TmV2F11 (I4/mcm)

The starting structure is that of PrZr2F11 (Ibam), with Pr replaced by Tm, and Zr replaced by V.

Method
VASP relaxed the atoms and the lattice in PBE+U, with PBE PAW potentials (F, V_pv, Tm_3), a 520 eV cutoff, Gaussian smearing of 0.05 eV, U = 3.25 eV on V d and 4×4×4 k-points along the computed cell's own vectors. r2SCAN was run once at that geometry, with no U, from the same starting spins. The spins are collinear and spin–orbit coupling is left out, so no moment has an orbital part. An atom's moment is the part within a sphere round it, so the atoms' moments needn't add up to the cell's. In a test, such moments on V to Ni lay typically 0.2 to 0.4 μB from measured ordered moments. In a test, a search of spin orders like the one below ended with antiparallel spins for three in four known antiferromagnets, and with parallel ones for seven in eight ferromagnets.

Computing times, on virtual CPUs of a shared server
Method | k-points | Work | Runs | Total CPU time
PBE+U (VASP) | 4×4×4 | 1 cell of 28 atoms, relaxed | 4 | 3.8 h
r2SCAN (VASP) | 4×4×4 | 1 cell of 28 atoms, fixed geometry | 1 | 2.1 h
A total includes any relaxation, mostly from another method's geometry, and further runs for band edges, spin states, other properties or references, whose cells and meshes can differ.

The atoms moved far, or the cell changed much in shape, as it relaxed. So its bonds may not be those of the starting structure. The 4f electrons of Tm are frozen in the core, as in Tm³⁺, so no computed moment includes theirs. By Hund's rules the free ion has 7 μB, from spin and orbit together, and a crystal's field can lower that. The PBE+U formation energy is against the pure elements, each relaxed by the same method but with no U on V. It includes the fitted corrections of Wang et al. (2021) that the Materials Project uses: −0.462 eV for each F and −1.700 eV for each V. In a test on known compounds, such values lay typically 0.05 eV per atom from measured enthalpies, and over 0.18 in one case of ten. It doesn't show whether the crystal is stable against other compounds.

Results
Net spin moment of the 28-atom cell, without the 4f electrons of Tm: PBE+U gives 4.00 μB, r2SCAN gives 3.99 μB
Formation energy: PBE+U gives −3.393 eV/atom
Volume: PBE+U gives 13.45 Å³ per atom

In PBE+U the state given has parallel spins, and a gap at the computed k-points. Its spins started with sizes of 3 μB on V. The crystal was first relaxed from a start with parallel spins, and two other patterns of signs were then tried at that geometry. The first state is the one given. The nearest other had antiparallel spins that cancel, and lay within 1 meV per atom of V of it, above or below. So small a difference leaves the true order open. The relaxation kept the symmetry of the atoms and their starting spins. Any distortions of under 0.02 Å were then averaged out. The crystal started in the space group Ibam and ended in I4/mcm.

Structure
The crystal is tetragonal, I4/mcm (No. 140), with a = 8.593 Å, c = 10.203 Å. These and the sites are of the conventional cell, and the computed one has 28 atoms.

Element | Site | Position | Spin moment in PBE+U, without the 4f electrons of Tm (μB) | Spin moment in r2SCAN, without the 4f electrons of Tm (μB)
F | 32m | 0.2171, 0.0586, 0.1319 | 0.01 | 0.01
F | 8h | 0.1932, 0.3068, 0 | −0.04 | −0.06
F | 4d | 0, 1/2, 0 | −0.02 | −0.02
V | 8h | 0.3357, 0.1643, 0 | 1.00 | 0.98
Tm | 4a | 0, 0, 1/4 | 0.00 | 0.00